Relaxed structures: SnSi3

Biaxial strain was applied to SnSi3 in the (001) plane. Positive strain is tensile. Indices refer to the conventional cell of the ordered crystal (Fmm2). On the tetragonal axes of the simpler crystal in which Si and Sn aren't told apart, (001) is of the type {110}. The atoms and the rest of the lattice relaxed, so that the only stress is the imposed one.

SnSi3 (Fmm2), relaxed in optB88-vdW (VASP):
{"group": "Fmm2", "cell": {"a": 4.054, "b": 9.684, "c": 10.26}, "sites": [["Si", "4a", 0, 0, 0.1639], ["Si", "8c", 0, 0.1838, 0.009], ["Sn", "4a", 0, 0, 0.8181]]}

SnSi3 (Fmm2), relaxed in LDA (SIESTA):
{"group": "Fmm2", "cell": {"a": 4.013, "b": 9.593, "c": 10.123}, "sites": [["Si", "4a", 0, 0, 0.8356], ["Si", "8c", 0, 0.1838, 0.9914], ["Sn", "4a", 0, 0, 0.1816]]}

SnSi3 (Fmm2), -0.5% biaxial strain in the (001) plane, relaxed in r2SCAN (VASP):
{"group": "Fmm2", "cell": {"a": 4.004, "b": 9.592, "c": 10.217}, "sites": [["Si", "4a", 0, 0, 0.8359], ["Si", "8c", 0, 0.1835, 0.9912], ["Sn", "4a", 0, 0, 0.1816]]}

SnSi3 (Fmm2), -0.5% biaxial strain in the (001) plane, relaxed in PBEsol (Quantum ESPRESSO):
{"group": "Fmm2", "cell": {"a": 3.995, "b": 9.562, "c": 10.204}, "sites": [["Si", "4a", 0, 0, 0.8358], ["Si", "8c", 0, 0.1834, 0.9914], ["Sn", "4a", 0, 0, 0.1815]]}

SnSi3 (Fmm2), -0.5% biaxial strain in the (001) plane, relaxed in optB88-vdW (VASP):
{"group": "Fmm2", "cell": {"a": 4.033, "b": 9.636, "c": 10.298}, "sites": [["Si", "4a", 0, 0, 0.836], ["Si", "8c", 0, 0.1836, 0.9911], ["Sn", "4a", 0, 0, 0.1819]]}

SnSi3 (Fmm2), -0.5% biaxial strain in the (001) plane, relaxed in LDA (SIESTA):
{"group": "Fmm2", "cell": {"a": 3.993, "b": 9.545, "c": 10.168}, "sites": [["Si", "4a", 0, 0, 0.8355], ["Si", "8c", 0, 0.1834, 0.9915], ["Sn", "4a", 0, 0, 0.1815]]}

SnSi3 (Fmm2), +0.5% biaxial strain in the (001) plane, relaxed in r2SCAN (VASP):
{"group": "Fmm2", "cell": {"a": 4.044, "b": 9.688, "c": 10.141}, "sites": [["Si", "4a", 0, 0, 0.8361], ["Si", "8c", 0, 0.184, 0.9911], ["Sn", "4a", 0, 0, 0.1817]]}

SnSi3 (Fmm2), +0.5% biaxial strain in the (001) plane, relaxed in PBEsol (Quantum ESPRESSO):
{"group": "Fmm2", "cell": {"a": 4.035, "b": 9.658, "c": 10.117}, "sites": [["Si", "4a", 0, 0, 0.836], ["Si", "8c", 0, 0.1841, 0.9912], ["Sn", "4a", 0, 0, 0.1816]]}

SnSi3 (Fmm2), +0.5% biaxial strain in the (001) plane, relaxed in optB88-vdW (VASP):
{"group": "Fmm2", "cell": {"a": 4.074, "b": 9.733, "c": 10.222}, "sites": [["Si", "4a", 0, 0, 0.1639], ["Si", "8c", 0, 0.1841, 0.0091], ["Sn", "4a", 0, 0, 0.818]]}

SnSi3 (Fmm2), +0.5% biaxial strain in the (001) plane, relaxed in LDA (SIESTA):
{"group": "Fmm2", "cell": {"a": 4.033, "b": 9.641, "c": 10.081}, "sites": [["Si", "4a", 0, 0, 0.8356], ["Si", "8c", 0, 0.1841, 0.9914], ["Sn", "4a", 0, 0, 0.1816]]}

SnSi3 (Fmm2), +1% biaxial strain in the (001) plane, relaxed in r2SCAN (VASP):
{"group": "Fmm2", "cell": {"a": 4.064, "b": 9.736, "c": 10.103}, "sites": [["Si", "4a", 0, 0, 0.1638], ["Si", "8c", 0, 0.1843, 0.009], ["Sn", "4a", 0, 0, 0.8182]]}

SnSi3 (Fmm2), +1% biaxial strain in the (001) plane, relaxed in PBEsol (Quantum ESPRESSO):
{"group": "Fmm2", "cell": {"a": 4.055, "b": 9.706, "c": 10.072}, "sites": [["Si", "4a", 0, 0, 0.8361], ["Si", "8c", 0, 0.1844, 0.9911], ["Sn", "4a", 0, 0, 0.1817]]}

SnSi3 (Fmm2), +1% biaxial strain in the (001) plane, relaxed in optB88-vdW (VASP):
{"group": "Fmm2", "cell": {"a": 4.094, "b": 9.782, "c": 10.185}, "sites": [["Si", "4a", 0, 0, 0.8362], ["Si", "8c", 0, 0.1843, 0.9908], ["Sn", "4a", 0, 0, 0.1821]]}

SnSi3 (Fmm2), +1% biaxial strain in the (001) plane, relaxed in LDA (SIESTA):
{"group": "Fmm2", "cell": {"a": 4.053, "b": 9.689, "c": 10.039}, "sites": [["Si", "4a", 0, 0, 0.1643], ["Si", "8c", 0, 0.1844, 0.0087], ["Sn", "4a", 0, 0, 0.8183]]}

SnSi3 (Fmm2), +1% biaxial strain in the (001) plane, other dimensions held, relaxed in r2SCAN (VASP):
{"group": "Fmm2", "cell": {"a": 4.064, "b": 9.736, "c": 10.179}, "sites": [["Si", "4a", 0, 0, 0.1639], ["Si", "8c", 0, 0.1839, 0.009], ["Sn", "4a", 0, 0, 0.8182]]}

SnSi3 (Fmm2), +1% biaxial strain in the (001) plane, other dimensions held, relaxed in PBEsol (Quantum ESPRESSO):
{"group": "Fmm2", "cell": {"a": 4.055, "b": 9.706, "c": 10.161}, "sites": [["Si", "4a", 0, 0, 0.836], ["Si", "8c", 0, 0.1839, 0.9911], ["Sn", "4a", 0, 0, 0.1817]]}

SnSi3 (Fmm2), +1% biaxial strain in the (001) plane, other dimensions held, relaxed in optB88-vdW (VASP):
{"group": "Fmm2", "cell": {"a": 4.094, "b": 9.782, "c": 10.26}, "sites": [["Si", "4a", 0, 0, 0.8362], ["Si", "8c", 0, 0.184, 0.9909], ["Sn", "4a", 0, 0, 0.182]]}

SnSi3 (Fmm2), +1% biaxial strain in the (001) plane, other dimensions held, relaxed in LDA (SIESTA):
{"group": "Fmm2", "cell": {"a": 4.053, "b": 9.689, "c": 10.124}, "sites": [["Si", "4a", 0, 0, 0.1643], ["Si", "8c", 0, 0.184, 0.0087], ["Sn", "4a", 0, 0, 0.8183]]}
